Na2CrSnI6 (R3)

This crystal was modelled from Na2MnSnBr6 (R3) by replacing Br by I, then replacing Mn by Cr.

We optimised the atoms and lattice with plane-wave PBEsol in our DFT code, keeping the symmetry. For comparison we relaxed it with the machine-learned potential MACE-MPA-0.

Computing times, on virtual CPUs of a shared AMD EPYC server
Method | k-points | One run
PBEsol (our DFT code) | 5×5×5 | 2.3 min on 1 CPU
r2SCAN (our DFT code) | 5×5×5 | 93 s on 2 CPUs
HSE06 (VASP) | 3×3×3 | not given
MACE-MPA-0 | n/a | under 1 s on 1 CPU
PBEsol+DMFT (w2dynamics) | 6×6×6 | not given
One run is the wall time to compute the 10-atom cell from scratch, at fixed geometry with those k-points, plus any analysis of its bands, orbitals and charges, which differs between methods. DMFT's k-points and times are for primitive cells, which can have fewer atoms, and one run covers its bands and all the iterations of its loop.

The formation energy's elemental references include the I2 molecule. Bulk Na2CrSnI6 was computed with parallel spins. At its relaxed geometry under PBEsol, the lower of two antiparallel starts ends about 45 meV per magnetic atom higher, and no other order was tried.

The crystal is trigonal (R3). Its primitive cell in JSON:
{"lattice_angstrom": [[3.8646, 2.2312, 6.8567], [-3.8646, 2.2312, 6.8567], [0.0, -4.4625, 6.8567]], "species": ["Na", "Na", "Cr", "I", "I", "I", "I", "I", "I", "Sn"], "fractional": [[0.9994, 0.9994, 0.9994], [0.5061, 0.5061, 0.5061], [0.3114, 0.3114, 0.3114], [0.9505, 0.2019, 0.552], [0.2019, 0.552, 0.9505], [0.552, 0.9505, 0.2019], [0.418, 0.0874, 0.6737], [0.0874, 0.6737, 0.418], [0.6737, 0.418, 0.0874], [0.8086, 0.8086, 0.8086]]}

At 0 K, PBEsol finds no imaginary vibration at the zone centre, though r2SCAN in our DFT code finds it unstable, with imaginary vibration at the zone centre (down to 79i cm⁻¹).

Property | PBEsol | MACE-MPA-0
Formation energy (eV/atom) | −0.860 | −0.876
Spin moment per atom (μB) | 0.40 | n/a
Volume per atom (Å³) | 35.47 | 37.71
Bulk modulus (GPa) | n/a | 18

It has no band gap in PBEsol, and the states at the Fermi level are mainly Cr d and I p. The hybrid HSE06 in our DFT code has no result, as its electronic state failed the program's own checks. Dynamical mean-field theory (PBEsol+DMFT in w2dynamics; U = 5.7 eV and J = 0.7 eV on Cr d; a static U of 3 eV on I p) describes the paramagnet at 600 K. Such results depend on U and J, and a gap is typically 0.6 eV off. The paramagnet is an insulator, whose states are 50% Cr d just below the gap and 63% just above. It has a gap of about 0.3 eV and unscreened d moments of up to 4.0 μB.